Relaxed structures: TiSi2

In TiSi2, every Ti atom was replaced by V, Nb or Mo. Each began in the structure of TiSi2, and the atoms and the lattice relaxed within its symmetry.

TiSi2 (Cmcm), relaxed in r2SCAN+rVV10 (our DFT code):
{"group": "Cmcm", "cell": {"a": 3.524, "b": 13.464, "c": 3.561}, "sites": [["Si", "4c", 0, 0.2498, 0.25], ["Si", "4c", 0, 0.4414, 0.75], ["Ti", "4c", 0, 0.103, 0.75]]}

TiSi2 (Cmcm), relaxed in r2SCAN-L (VASP):
{"group": "Cmcm", "cell": {"a": 3.526, "b": 13.644, "c": 3.56}, "sites": [["Si", "4c", 0, 0.2499, 0.25], ["Si", "4c", 0, 0.4428, 0.75], ["Ti", "4c", 0, 0.104, 0.75]]}

TiSi2 (Cmcm), relaxed in HSEsol (our DFT code):
{"group": "Cmcm", "cell": {"a": 3.498, "b": 13.3, "c": 3.537}, "sites": [["Si", "4c", 0, 0.2497, 0.25], ["Si", "4c", 0, 0.4401, 0.75], ["Ti", "4c", 0, 0.1026, 0.75]]}

TiSi2 (Cmcm), relaxed in vdW-DF2 (SIESTA):
{"group": "Cmcm", "cell": {"a": 3.615, "b": 14.162, "c": 3.635}, "sites": [["Si", "4c", 0, 0.2501, 0.25], ["Si", "4c", 0, 0.4434, 0.75], ["Ti", "4c", 0, 0.1053, 0.75]]}

VSi2 (Cmcm), unstable to distortion according to a learned potential, relaxed in r2SCAN (our DFT code):
{"group": "Cmcm", "cell": {"a": 3.382, "b": 12.956, "c": 3.531}, "sites": [["Si", "4c", 0, 0.2469, 0.25], ["Si", "4c", 0, 0.4387, 0.75], ["V", "4c", 0, 0.1074, 0.75]]}

VSi2 (Cmcm), unstable to distortion according to a learned potential, relaxed in PBEsol (our DFT code):
{"group": "Cmcm", "cell": {"a": 3.365, "b": 12.797, "c": 3.548}, "sites": [["Si", "4c", 0, 0.2465, 0.25], ["Si", "4c", 0, 0.4375, 0.75], ["V", "4c", 0, 0.1058, 0.75]]}

VSi2 (Cmcm), unstable to distortion according to a learned potential, relaxed in LDA (VASP):
{"group": "Cmcm", "cell": {"a": 3.343, "b": 12.789, "c": 3.525}, "sites": [["Si", "4c", 0, 0.2465, 0.25], ["Si", "4c", 0, 0.4379, 0.75], ["V", "4c", 0, 0.1063, 0.75]]}

VSi2 (Cmcm), unstable to distortion according to a learned potential, relaxed in r2SCAN+rVV10 (our DFT code):
{"group": "Cmcm", "cell": {"a": 3.375, "b": 12.896, "c": 3.532}, "sites": [["Si", "4c", 0, 0.2467, 0.25], ["Si", "4c", 0, 0.4385, 0.75], ["V", "4c", 0, 0.107, 0.75]]}

VSi2 (Cmcm), unstable to distortion according to a learned potential, relaxed in r2SCAN-L (VASP):
{"group": "Cmcm", "cell": {"a": 3.39, "b": 13.173, "c": 3.513}, "sites": [["Si", "4c", 0, 0.2475, 0.25], ["Si", "4c", 0, 0.44, 0.75], ["V", "4c", 0, 0.109, 0.75]]}

VSi2 (Cmcm), unstable to distortion according to a learned potential, relaxed in HSE06 (our DFT code):
{"group": "Cmcm", "cell": {"a": 3.362, "b": 13.036, "c": 3.504}, "sites": [["Si", "4c", 0, 0.247, 0.25], ["Si", "4c", 0, 0.4381, 0.75], ["V", "4c", 0, 0.1094, 0.75]]}

VSi2 (Cmcm), unstable to distortion according to a learned potential, relaxed in HSEsol (our DFT code):
{"group": "Cmcm", "cell": {"a": 3.337, "b": 12.898, "c": 3.494}, "sites": [["Si", "4c", 0, 0.2467, 0.25], ["Si", "4c", 0, 0.4378, 0.75], ["V", "4c", 0, 0.1087, 0.75]]}

NbSi2 (Cmcm), relaxed in r2SCAN-L (VASP):
{"group": "Cmcm", "cell": {"a": 3.54, "b": 14.38, "c": 3.562}, "sites": [["Nb", "4c", 0, 0.1113, 0.75], ["Si", "4c", 0, 0.2496, 0.25], ["Si", "4c", 0, 0.4442, 0.75]]}

MoSi2 (Cmcm), relaxed in LDA (VASP):
{"group": "Cmcm", "cell": {"a": 3.179, "b": 12.282, "c": 4.1}, "sites": [["Mo", "4c", 0, 0.1007, 0.75], ["Si", "4c", 0, 0.2358, 0.25], ["Si", "4c", 0, 0.4356, 0.75]]}

MoSi2 (Cmcm), relaxed in r2SCAN+rVV10 (our DFT code):
{"group": "Cmcm", "cell": {"a": 3.206, "b": 12.331, "c": 4.094}, "sites": [["Mo", "4c", 0, 0.1011, 0.75], ["Si", "4c", 0, 0.2358, 0.25], ["Si", "4c", 0, 0.4361, 0.75]]}

MoSi2 (Cmcm), relaxed in r2SCAN-L (VASP):
{"group": "Cmcm", "cell": {"a": 3.225, "b": 12.392, "c": 4.113}, "sites": [["Mo", "4c", 0, 0.1015, 0.75], ["Si", "4c", 0, 0.2352, 0.25], ["Si", "4c", 0, 0.4368, 0.75]]}

MoSi2 (Cmcm), relaxed in HSE06 (our DFT code):
{"group": "Cmcm", "cell": {"a": 3.209, "b": 12.299, "c": 4.085}, "sites": [["Mo", "4c", 0, 0.1013, 0.75], ["Si", "4c", 0, 0.2365, 0.25], ["Si", "4c", 0, 0.4362, 0.75]]}

MoSi2 (Cmcm), relaxed in HSEsol (our DFT code):
{"group": "Cmcm", "cell": {"a": 3.191, "b": 12.24, "c": 4.066}, "sites": [["Mo", "4c", 0, 0.1011, 0.75], ["Si", "4c", 0, 0.2366, 0.25], ["Si", "4c", 0, 0.436, 0.75]]}

MoSi2 (Cmcm), relaxed in vdW-DF2 (SIESTA):
{"group": "Cmcm", "cell": {"a": 3.309, "b": 12.736, "c": 4.228}, "sites": [["Mo", "4c", 0, 0.102, 0.75], ["Si", "4c", 0, 0.236, 0.25], ["Si", "4c", 0, 0.4376, 0.75]]}

VSi2 (Cmcm), held on the lattice of TiSi2, relaxed in r2SCAN (our DFT code):
{"group": "Cmcm", "cell": {"a": 3.528, "b": 13.511, "c": 3.565}, "sites": [["Si", "4c", 0, 0.2481, 0.25], ["Si", "4c", 0, 0.4398, 0.75], ["V", "4c", 0, 0.111, 0.75]]}

VSi2 (Cmcm), held on the lattice of TiSi2, relaxed in PBEsol (our DFT code):
{"group": "Cmcm", "cell": {"a": 3.517, "b": 13.347, "c": 3.556}, "sites": [["Si", "4c", 0, 0.248, 0.25], ["Si", "4c", 0, 0.4383, 0.75], ["V", "4c", 0, 0.1093, 0.75]]}

VSi2 (Cmcm), held on the lattice of TiSi2, relaxed in LDA (VASP):
{"group": "Cmcm", "cell": {"a": 3.494, "b": 13.288, "c": 3.537}, "sites": [["Si", "4c", 0, 0.248, 0.25], ["Si", "4c", 0, 0.4386, 0.75], ["V", "4c", 0, 0.1094, 0.75]]}

VSi2 (Cmcm), held on the lattice of TiSi2, relaxed in r2SCAN+rVV10 (our DFT code):
{"group": "Cmcm", "cell": {"a": 3.524, "b": 13.464, "c": 3.561}, "sites": [["Si", "4c", 0, 0.248, 0.25], ["Si", "4c", 0, 0.4396, 0.75], ["V", "4c", 0, 0.1107, 0.75]]}

VSi2 (Cmcm), held on the lattice of TiSi2, relaxed in r2SCAN-L (VASP):
{"group": "Cmcm", "cell": {"a": 3.525, "b": 13.645, "c": 3.561}, "sites": [["Si", "4c", 0, 0.2485, 0.25], ["Si", "4c", 0, 0.441, 0.75], ["V", "4c", 0, 0.1121, 0.75]]}

VSi2 (Cmcm), held on the lattice of TiSi2, relaxed in HSE06 (our DFT code):
{"group": "Cmcm", "cell": {"a": 3.52, "b": 13.433, "c": 3.554}, "sites": [["Si", "4c", 0, 0.248, 0.25], ["Si", "4c", 0, 0.4382, 0.75], ["V", "4c", 0, 0.1116, 0.75]]}

VSi2 (Cmcm), held on the lattice of TiSi2, relaxed in HSEsol (our DFT code):
{"group": "Cmcm", "cell": {"a": 3.498, "b": 13.299, "c": 3.538}, "sites": [["Si", "4c", 0, 0.2478, 0.25], ["Si", "4c", 0, 0.4379, 0.75], ["V", "4c", 0, 0.111, 0.75]]}
